Monoclinic Ga6AlP2As5 from first principles

The starting structure is that of GaAs (F-43m), with 1/7 of the Ga replaced by Al and 2/7 of the As replaced by P in one ordered arrangement.

How was it computed?
We optimised the atoms and lattice with plane-wave PBE in VASP, keeping the symmetry. We then ran the hybrid HSE06@PBE (GPAW) on the result. For comparison we relaxed it with the machine-learned potential SevenNet-l3i5.

Computing times, on virtual CPUs of a shared server
Method | k-points | One run
PBE (VASP) | 6×6×3 | not given
MS2 (GPAW) | 6×6×3 | 7.7 min on 4 CPUs
HSE06@PBE (GPAW) | 3×3×2 | 3.7 min on 2 CPUs
SevenNet-l3i5 | n/a | under 1 s on 1 CPU
One run is the wall time to compute the 14-atom cell from scratch, at fixed geometry with those k-points, plus any analysis of its bands, orbitals and charges, which differs between methods.

The formation energy's elemental references include orthorhombic P. A review of the runs doubts the band gap from HSE06@PBE (GPAW), as the k-mesh, or the interpolation on it, may be too coarse.

Where are the atoms?
The crystal is monoclinic, Cm (No. 8), with a = 17.473 Å, b = 4.017 Å, c = 9.824 Å, β = 111.9°. Its sites are Al 2a (0.2858, 0, 0.847); P 2a (0.8575, 0, 0.325), 2a (0.2856, 0, 0.603); Ga 2a (0.0007, 0, 0.004), 2a (0.4252, 0, 0.290), 2a (0.8527, 0, 0.566), 2a (0.7196, 0, 0.146), 2a (0.1456, 0, 0.432), 2a (0.5704, 0, 0.716); As 2a (0.9970, 0, 0.749), 2a (0.4270, 0, 0.038), 2a (0.7158, 0, 0.890), 2a (0.1459, 0, 0.180), 2a (0.5712, 0, 0.465).

What is known of its stability?
At 0 K, PBE finds no imaginary vibration at the zone centre.

What does the calculation predict?
Property | Method and value
Band gap (eV) | PBE gives 0.71, HSE06@PBE gives 1.48
Formation energy (eV/atom) | PBE gives −0.384, SevenNet-l3i5 gives −0.393
Volume per atom (Å³) | PBE gives 22.85, SevenNet-l3i5 gives 22.79
Bulk modulus (GPa) | SevenNet-l3i5 gives 65
Harmonic-mean electron mass (m_e) | PBE gives 0.049

In PBE the gap is direct; the valence edge is mainly As p; the conduction edge is mainly Ga s and As s.